Relaxed structures: TiCoPtAl

In TiCoPtAl, a fraction x of the Co atoms was replaced by Ru. Every composition used one cell of 8 atoms with 2 of these sites, and the atoms and the lattice relaxed.

TiCoPtAl (F222), relaxed in r2SCAN:
{"group": "F222", "cell": {"a": 5.556, "b": 5.558, "c": 7.026}, "sites": [["Al", "4b", 0, 0, 0.5], ["Co", "4d", 0.25, 0.25, 0.75], ["Pt", "4c", 0.25, 0.25, 0.25], ["Ti", "4a", 0, 0, 0]]}

TiCoPtAl (F222), relaxed in PBEsol:
{"group": "F222", "cell": {"a": 5.524, "b": 5.525, "c": 7.02}, "sites": [["Al", "4b", 0, 0, 0.5], ["Co", "4d", 0.25, 0.25, 0.75], ["Pt", "4c", 0.25, 0.25, 0.25], ["Ti", "4a", 0, 0, 0]]}

TiCoPtAl (F222), relaxed in HISS:
{"group": "F222", "cell": {"a": 5.591, "b": 5.591, "c": 6.849}, "sites": [["Al", "4b", 0, 0, 0.5], ["Co", "4c", 0.25, 0.25, 0.25], ["Pt", "4d", 0.25, 0.25, 0.75], ["Ti", "4a", 0, 0, 0]]}

TiCoPtAl (F222), relaxed in HSE06:
{"group": "F222", "cell": {"a": 5.568, "b": 5.569, "c": 6.951}, "sites": [["Al", "4b", 0, 0, 0.5], ["Co", "4c", 0.25, 0.25, 0.25], ["Pt", "4d", 0.25, 0.25, 0.75], ["Ti", "4a", 0, 0, 0]]}

Ti2CoRuPt2Al2 (C222), spin-polarized, relaxed in PBEsol:
{"group": "C222", "cell": {"a": 5.747, "b": 6.716, "c": 5.745}, "sites": [["Al", "4k", 0.25, 0.25, 0.2471], ["Co", "2a", 0, 0, 0], ["Pt", "2b", 0, 0.5, 0], ["Pt", "2d", 0, 0, 0.5], ["Ru", "2c", 0, 0.5, 0.5], ["Ti", "4k", 0.25, 0.25, 0.7527]]}

Ti2CoRuPt2Al2 (C222), spin-polarized, relaxed in HISS:
{"group": "C222", "cell": {"a": 5.915, "b": 6.434, "c": 5.902}, "sites": [["Al", "4k", 0.25, 0.25, 0.2463], ["Co", "2a", 0, 0, 0], ["Pt", "2b", 0, 0.5, 0], ["Pt", "2d", 0, 0, 0.5], ["Ru", "2c", 0, 0.5, 0.5], ["Ti", "4k", 0.25, 0.25, 0.7463]]}

Ti2CoRuPt2Al2 (C222), spin-polarized, relaxed in HSE06:
{"group": "C222", "cell": {"a": 5.921, "b": 6.469, "c": 5.911}, "sites": [["Al", "4k", 0.25, 0.25, 0.2463], ["Co", "2a", 0, 0, 0], ["Pt", "2b", 0, 0.5, 0], ["Pt", "2d", 0, 0, 0.5], ["Ru", "2c", 0, 0.5, 0.5], ["Ti", "4k", 0.25, 0.25, 0.7467]]}

TiRuPtAl (I-4m2), relaxed in HISS:
{"group": "I-4m2", "cell": {"a": 4.118, "c": 6.639}, "sites": [["Al", "2b", 0, 0, 0.5], ["Pt", "2d", 0, 0.5, 0.75], ["Ru", "2c", 0, 0.5, 0.25], ["Ti", "2a", 0, 0, 0]]}
